Relaxed structures: B7P2As3Sb2

In B7P2As3Sb2, one P atom in 6 (site 1 of 2) was replaced by N or Ge. All runs used one cell of 42 atoms, in which the atoms and the lattice relaxed.

B7P2As3Sb2 (R3m), relaxed in r2SCAN:
{"group": "R3m", "cell": {"a": 3.433, "c": 58.98}, "sites": [["As", "3a", 0, 0, 0.2872], ["As", "3a", 0, 0, 0.5739], ["As", "3a", 0, 0, 0.7112], ["B", "3a", 0, 0, 0.1094], ["B", "3a", 0, 0, 0.2521], ["B", "3a", 0, 0, 0.3893], ["B", "3a", 0, 0, 0.5392], ["B", "3a", 0, 0, 0.6758], ["B", "3a", 0, 0, 0.8191], ["B", "3a", 0, 0, 0.9656], ["P", "3a", 0, 0, 0.1421], ["P", "3a", 0, 0, 0.9988], ["Sb", "3a", 0, 0, 0.4279], ["Sb", "3a", 0, 0, 0.8579]]}

B7P2As3Sb2 (R3m), relaxed in PBEsol:
{"group": "R3m", "cell": {"a": 3.418, "c": 58.754}, "sites": [["As", "3a", 0, 0, 0.2872], ["As", "3a", 0, 0, 0.5739], ["As", "3a", 0, 0, 0.7112], ["B", "3a", 0, 0, 0.1094], ["B", "3a", 0, 0, 0.2521], ["B", "3a", 0, 0, 0.3893], ["B", "3a", 0, 0, 0.5392], ["B", "3a", 0, 0, 0.6758], ["B", "3a", 0, 0, 0.819], ["B", "3a", 0, 0, 0.9656], ["P", "3a", 0, 0, 0.1422], ["P", "3a", 0, 0, 0.9988], ["Sb", "3a", 0, 0, 0.4279], ["Sb", "3a", 0, 0, 0.8578]]}

N substituting for P (site 1 of 2) in B7P2As3Sb2 (R3m), 1 in 6, relaxed in r2SCAN:
42
Lattice="-5.1168 -2.9542 -0.0001 5.1167 -2.9541 0 1.7058 0.9849 19.5022" pbc="T T T"
P -1.706 -2.954 0.105
P 1.705 -2.954 0.105
N 0 0 0.085
B 0 0 1.72
B -1.706 -2.954 2.019
B 1.706 -2.954 2.019
As -3.433 -1.982 2.626
As 3.433 -1.982 2.626
As 0 -1.944 2.626
B -3.431 -1.981 4.697
B 3.432 -1.981 4.697
B 0 -1.946 4.697
As 0 -3.931 5.382
As -1.712 -0.988 5.382
As 1.712 -0.989 5.382
B -0.001 -3.933 7.426
B -1.71 -0.987 7.426
B 1.71 -0.988 7.426
Sb -1.707 -2.954 8.3
Sb 1.705 -2.955 8.3
Sb 0.001 0.001 8.287
B -1.706 -2.953 10.587
B 1.706 -2.955 10.587
B 0.001 0.001 10.581
P -3.411 -1.969 11.206
P 0 -1.969 11.191
P 3.412 -1.969 11.191
B -3.411 -1.97 13.144
B 0 -1.969 13.116
B 3.412 -1.97 13.116
Sb -0.01 -3.932 14.004
Sb -1.695 -0.979 14.005
Sb 1.706 -0.997 14.005
B -0.013 -3.931 16.28
B -1.692 -0.977 16.28
B 1.706 -1 16.28
As 1.706 -2.998 16.965
As -1.744 -2.932 16.965
As 0.038 0.022 16.964
B 1.706 -3.199 19.04
B -1.917 -2.832 19.04
B 0.212 0.122 19.04

N substituting for P (site 1 of 2) in B7P2As3Sb2 (R3m), 1 in 6, relaxed in PBEsol:
42
Lattice="-5.0926 -2.9402 -0.0001 5.0926 -2.9401 0 1.6978 0.9802 19.4278" pbc="T T T"
P -1.698 -2.94 0.099
P 1.697 -2.94 0.099
N 0 0 0.076
B 0 0 1.704
B -1.697 -2.94 2.01
B 1.698 -2.94 2.01
As -3.419 -1.974 2.611
As 3.42 -1.974 2.611
As 0 -1.932 2.611
B -3.416 -1.972 4.676
B 3.416 -1.972 4.675
B 0 -1.936 4.675
As 0 -3.911 5.358
As -1.705 -0.984 5.358
As 1.705 -0.985 5.358
B -0.001 -3.914 7.394
B -1.702 -0.983 7.394
B 1.703 -0.984 7.394
Sb -1.699 -2.939 8.275
Sb 1.697 -2.942 8.276
Sb 0.001 0.001 8.261
B 0.002 0.001 10.544
B -1.699 -2.939 10.551
B 1.698 -2.942 10.551
P 0 -1.959 11.145
P 3.396 -1.96 11.145
P -3.395 -1.96 11.162
B -3.396 -1.96 13.094
B 0 -1.959 13.062
B 3.396 -1.96 13.063
Sb -0.011 -3.913 13.958
Sb -1.686 -0.974 13.958
Sb 1.698 -0.993 13.958
B -0.016 -3.911 16.221
B -1.682 -0.971 16.221
B 1.698 -0.998 16.221
As 1.698 -2.985 16.904
As -1.736 -2.918 16.904
As 0.039 0.022 16.904
B 1.698 -3.204 18.974
B -1.926 -2.808 18.974
B 0.228 0.131 18.974

Ge substituting for P (site 1 of 2) in B7P2As3Sb2 (R3m), 1 in 6, relaxed in r2SCAN:
42
Lattice="-5.161 -2.9797 0.002 5.1609 -2.9797 -0.001 1.7146 0.9899 19.6777" pbc="T T T"
P -1.72 -2.979 0.037
P 1.721 -2.979 0.036
Ge 0.001 0.001 0.035
B -1.722 -2.981 2.021
B 1.719 -2.98 2.02
B -0.003 -0.002 2.115
As -3.443 -1.988 2.719
As -0.001 -1.986 2.72
As 3.441 -1.988 2.719
B -3.435 -1.983 4.798
B -0.002 -1.997 4.798
B 3.43 -1.983 4.797
As -0.002 -3.978 5.474
As -1.719 -0.993 5.473
As 1.715 -0.992 5.473
B -0.003 -3.977 7.523
B -1.723 -0.995 7.523
B 1.715 -0.994 7.522
Sb -1.723 -2.982 8.389
Sb 1.717 -2.981 8.388
Sb -0.003 -0.002 8.392
B -1.723 -2.982 10.678
B 1.717 -2.981 10.677
B -0.004 -0.002 10.679
P -3.443 -1.988 11.284
P -0.003 -1.988 11.289
P 3.438 -1.988 11.288
B -3.444 -1.989 13.211
B -0.004 -1.989 13.221
B 3.437 -1.989 13.22
Sb 0.001 -3.977 14.099
Sb -1.727 -0.997 14.099
Sb 1.717 -0.99 14.098
B 0.002 -3.978 16.373
B -1.729 -0.999 16.373
B 1.717 -0.989 16.372
As 1.717 -2.968 17.05
As -1.712 -2.988 17.051
As -0.014 -0.008 17.05
B -1.654 -3.025 19.139
B 1.715 -2.899 19.138
B -0.079 -0.045 19.139

Ge substituting for P (site 1 of 2) in B7P2As3Sb2 (R3m), 1 in 6, relaxed in PBEsol:
42
Lattice="-5.1388 -2.9669 0.0017 5.139 -2.9671 -0.0008 1.7081 0.9862 19.5972" pbc="T T T"
P -1.712 -2.967 0.034
P 1.714 -2.967 0.033
Ge 0.001 0.001 0.03
B -1.714 -2.968 2.011
B 1.712 -2.968 2.01
B -0.002 -0.001 2.108
As -3.427 -1.979 2.704
As -0.001 -1.978 2.704
As 3.426 -1.979 2.703
B -3.42 -1.974 4.777
B -0.002 -1.989 4.777
B 3.416 -1.974 4.776
As -0.001 -3.961 5.447
As -1.711 -0.988 5.447
As 1.708 -0.988 5.446
B -0.003 -3.96 7.49
B -1.715 -0.99 7.49
B 1.708 -0.989 7.489
Sb -1.715 -2.969 8.361
Sb 1.71 -2.968 8.36
Sb -0.003 -0.002 8.365
B -1.715 -2.969 10.639
B 1.71 -2.968 10.638
B -0.003 -0.002 10.64
P -3.428 -1.979 11.233
P -0.002 -1.979 11.239
P 3.424 -1.979 11.239
B -3.429 -1.98 13.154
B -0.003 -1.98 13.165
B 3.422 -1.98 13.164
Sb 0.002 -3.96 14.047
Sb -1.72 -0.993 14.047
Sb 1.71 -0.985 14.046
B 0.003 -3.961 16.308
B -1.722 -0.994 16.308
B 1.71 -0.984 16.307
As -1.704 -2.975 16.983
As 1.71 -2.955 16.982
As -0.014 -0.008 16.983
B -1.641 -3.014 19.062
B 1.708 -2.881 19.061
B -0.082 -0.047 19.062
